Relaxed structures: TaIrCo2

In TaIrCo2, every Ta atom was replaced by Ti or Nb. Each began in the structure of TaIrCo2, and the atoms and the lattice relaxed within its symmetry.

TaIrCo2 (P4/mmm), relaxed in r2SCAN (VASP):
{"group": "P4/mmm", "cell": {"a": 3.732, "c": 3.698}, "sites": [["Co", "2e", 0, 0.5, 0.5], ["Ir", "1c", 0.5, 0.5, 0], ["Ta", "1a", 0, 0, 0]]}

TaIrCo2 (P4/mmm), relaxed in LDA (VASP):
{"group": "P4/mmm", "cell": {"a": 3.704, "c": 3.635}, "sites": [["Co", "2e", 0, 0.5, 0.5], ["Ir", "1c", 0.5, 0.5, 0], ["Ta", "1a", 0, 0, 0]]}

TiIrCo2 (P4/mmm), relaxed in LDA (VASP):
{"group": "P4/mmm", "cell": {"a": 3.627, "c": 3.592}, "sites": [["Co", "2e", 0, 0.5, 0.5], ["Ir", "1c", 0.5, 0.5, 0], ["Ti", "1a", 0, 0, 0]]}

TiIrCo2 (P4/mmm), relaxed in MS2 (GPAW):
{"group": "P4/mmm", "cell": {"a": 3.645, "c": 3.665}, "sites": [["Co", "2e", 0, 0.5, 0.5], ["Ir", "1c", 0.5, 0.5, 0], ["Ti", "1a", 0, 0, 0]]}

NbIrCo2 (P4/mmm), relaxed in LDA (VASP):
{"group": "P4/mmm", "cell": {"a": 3.699, "c": 3.634}, "sites": [["Co", "2e", 0, 0.5, 0.5], ["Ir", "1c", 0.5, 0.5, 0], ["Nb", "1a", 0, 0, 0]]}

NbIrCo2 (P4/mmm), relaxed in MS2 (GPAW):
{"group": "P4/mmm", "cell": {"a": 3.711, "c": 3.691}, "sites": [["Co", "2e", 0, 0.5, 0.5], ["Ir", "1c", 0.5, 0.5, 0], ["Nb", "1a", 0, 0, 0]]}
